Relaxed structures: Hf2SnS2Se4

Hydrostatic pressure was applied to Hf2SnS2Se4. The atoms and the lattice relaxed at each pressure.

Hf2SnS2Se4 (P3m1), relaxed in r2SCAN+D3(BJ) (VASP):
{"group": "P3m1", "cell": {"a": 3.723, "c": 18.316}, "sites": [["Hf", "1a", 0, 0, 0.3369], ["Hf", "1a", 0, 0, 0.6633], ["S", "1b", "1/3", "2/3", 0.0855], ["S", "1b", "1/3", "2/3", 0.4114], ["Se", "1b", "1/3", "2/3", 0.7488], ["Se", "1c", "2/3", "1/3", 0.2505], ["Se", "1c", "2/3", "1/3", 0.5781], ["Se", "1c", "2/3", "1/3", 0.9191], ["Sn", "1a", 0, 0, 0.0065]]}

Hf2SnS2Se4 (P3m1), at 1 GPa, relaxed in HSE06+D3 (VASP):
{"group": "P3m1", "cell": {"a": 3.697, "c": 18.154}, "sites": [["Hf", "1a", 0, 0, 0.3364], ["Hf", "1a", 0, 0, 0.6641], ["S", "1b", "1/3", "2/3", 0.0852], ["S", "1b", "1/3", "2/3", 0.4119], ["Se", "1b", "1/3", "2/3", 0.7506], ["Se", "1c", "2/3", "1/3", 0.249], ["Se", "1c", "2/3", "1/3", 0.5779], ["Se", "1c", "2/3", "1/3", 0.9186], ["Sn", "1a", 0, 0, 0.0062]]}

Hf2SnS2Se4 (P3m1), at 1 GPa, relaxed in rev-vdW-DF2 (VASP):
{"group": "P3m1", "cell": {"a": 3.709, "c": 17.815}, "sites": [["Hf", "1a", 0, 0, 0.3368], ["Hf", "1a", 0, 0, 0.6634], ["S", "1b", "1/3", "2/3", 0.09], ["S", "1b", "1/3", "2/3", 0.4143], ["Se", "1b", "1/3", "2/3", 0.7527], ["Se", "1c", "2/3", "1/3", 0.2464], ["Se", "1c", "2/3", "1/3", 0.5745], ["Se", "1c", "2/3", "1/3", 0.9151], ["Sn", "1a", 0, 0, 0.0069]]}

Hf2SnS2Se4 (P3m1), at 1 GPa, relaxed in r2SCAN+D3(BJ) (VASP):
{"group": "P3m1", "cell": {"a": 3.706, "c": 17.925}, "sites": [["Hf", "1a", 0, 0, 0.3368], ["Hf", "1a", 0, 0, 0.6635], ["S", "1b", "1/3", "2/3", 0.0874], ["S", "1b", "1/3", "2/3", 0.413], ["Se", "1b", "1/3", "2/3", 0.7509], ["Se", "1c", "2/3", "1/3", 0.2483], ["Se", "1c", "2/3", "1/3", 0.5763], ["Se", "1c", "2/3", "1/3", 0.9173], ["Sn", "1a", 0, 0, 0.0066]]}

Hf2SnS2Se4 (P3m1), at 2 GPa, relaxed in HSE06+D3 (VASP):
{"group": "P3m1", "cell": {"a": 3.681, "c": 17.782}, "sites": [["Hf", "1a", 0, 0, 0.3364], ["Hf", "1a", 0, 0, 0.6641], ["S", "1b", "1/3", "2/3", 0.0871], ["S", "1b", "1/3", "2/3", 0.4136], ["Se", "1b", "1/3", "2/3", 0.7525], ["Se", "1c", "2/3", "1/3", 0.247], ["Se", "1c", "2/3", "1/3", 0.5759], ["Se", "1c", "2/3", "1/3", 0.917], ["Sn", "1a", 0, 0, 0.0063]]}

Hf2SnS2Se4 (P3m1), at 2 GPa, relaxed in rev-vdW-DF2 (VASP):
{"group": "P3m1", "cell": {"a": 3.693, "c": 17.556}, "sites": [["Hf", "1a", 0, 0, 0.3367], ["Hf", "1a", 0, 0, 0.6634], ["S", "1b", "1/3", "2/3", 0.0913], ["S", "1b", "1/3", "2/3", 0.4155], ["Se", "1b", "1/3", "2/3", 0.7542], ["Se", "1c", "2/3", "1/3", 0.2449], ["Se", "1c", "2/3", "1/3", 0.5731], ["Se", "1c", "2/3", "1/3", 0.9138], ["Sn", "1a", 0, 0, 0.007]]}

Hf2SnS2Se4 (P3m1), at 2 GPa, relaxed in r2SCAN+D3(BJ) (VASP):
{"group": "P3m1", "cell": {"a": 3.691, "c": 17.649}, "sites": [["Hf", "1a", 0, 0, 0.3366], ["Hf", "1a", 0, 0, 0.6635], ["S", "1b", "1/3", "2/3", 0.0888], ["S", "1b", "1/3", "2/3", 0.4143], ["Se", "1b", "1/3", "2/3", 0.7524], ["Se", "1c", "2/3", "1/3", 0.2468], ["Se", "1c", "2/3", "1/3", 0.5749], ["Se", "1c", "2/3", "1/3", 0.916], ["Sn", "1a", 0, 0, 0.0067]]}

Hf2SnS2Se4 (P3m1), at 3 GPa, relaxed in HSE06+D3 (VASP):
{"group": "P3m1", "cell": {"a": 3.666, "c": 17.519}, "sites": [["Hf", "1a", 0, 0, 0.3363], ["Hf", "1a", 0, 0, 0.6641], ["S", "1b", "1/3", "2/3", 0.0885], ["S", "1b", "1/3", "2/3", 0.4149], ["Se", "1b", "1/3", "2/3", 0.754], ["Se", "1c", "2/3", "1/3", 0.2455], ["Se", "1c", "2/3", "1/3", 0.5745], ["Se", "1c", "2/3", "1/3", 0.9156], ["Sn", "1a", 0, 0, 0.0064]]}

Hf2SnS2Se4 (P3m1), at 3 GPa, relaxed in rev-vdW-DF2 (VASP):
{"group": "P3m1", "cell": {"a": 3.677, "c": 17.356}, "sites": [["Hf", "1a", 0, 0, 0.3367], ["Hf", "1a", 0, 0, 0.6635], ["S", "1b", "1/3", "2/3", 0.0924], ["S", "1b", "1/3", "2/3", 0.4166], ["Se", "1b", "1/3", "2/3", 0.7554], ["Se", "1c", "2/3", "1/3", 0.2437], ["Se", "1c", "2/3", "1/3", 0.572], ["Se", "1c", "2/3", "1/3", 0.9128], ["Sn", "1a", 0, 0, 0.007]]}

Hf2SnS2Se4 (P3m1), at 3 GPa, relaxed in r2SCAN+D3(BJ) (VASP):
{"group": "P3m1", "cell": {"a": 3.676, "c": 17.434}, "sites": [["Hf", "1a", 0, 0, 0.3366], ["Hf", "1a", 0, 0, 0.6636], ["S", "1b", "1/3", "2/3", 0.0899], ["S", "1b", "1/3", "2/3", 0.4153], ["Se", "1b", "1/3", "2/3", 0.7537], ["Se", "1c", "2/3", "1/3", 0.2455], ["Se", "1c", "2/3", "1/3", 0.5738], ["Se", "1c", "2/3", "1/3", 0.915], ["Sn", "1a", 0, 0, 0.0068]]}
